Crystal record: Au8SbAs3 (Amm2)

Au8SbAs3 was built from Cu8SbAs3 (Amm2; itself made from Cu2As by substitution) by replacing Cu by Au.

How was it computed?
VASP relaxed the cell in PBE, with PBE PAW potentials (As, Sb, Au), a 500 eV cutoff, Gaussian smearing of 0.1 eV.

Computing times, on virtual CPUs of a shared server
Method | k-points | One run
PBE (VASP) | 9×5×5 | 4.1 min on 2 CPUs
SCAN (VASP) | 9×5×5 | 8 min on 8 CPUs
One run is the wall time to compute the 12-atom cell from scratch, at fixed geometry with those k-points, plus any analysis of its bands, orbitals and charges, which differs between methods.

A machine-learned potential finds that this structure, once disturbed, distorts and gains at least 48 meV per atom. The density of states is a broadened average over interpolated bands, and can be 20% or more from the value at the Fermi level itself.

Where are the atoms?
The crystal is orthorhombic (Amm2). Its primitive cell in POSCAR format:
Au8SbAs3
1.0
0 -4.2309 0
6.8652 0 -4.1588
6.8652 0 4.1588
Au As Sb
8 3 1
Direct
0.5 0.7059 0.7059
0 0.5354 0.975
0.5 0.6704 0.1411
0 0.1218 0.1218
0.5 0.2722 0.2722
0 0.975 0.5354
0.5 0.1411 0.6704
0 0.5731 0.5731
0.5 0.8841 0.3123
0.5 0.3123 0.8841
0 0.3909 0.3909
0 0.9179 0.9179

What does the calculation predict?
Property | PBE
Formation energy (eV/atom) | 0.132
Volume per atom (Å³) | 20.13
Density of states within 0.4 eV of E_F (states/eV per atom) | 0.42

It has no band gap in PBE, and the states at the Fermi level are mainly Au d and As p. The machine-learned potential MACE-MPA-0 has no result, as it relaxes the crystal to another structure.

What is known of its stability?
In PBE it is unstable against its elements.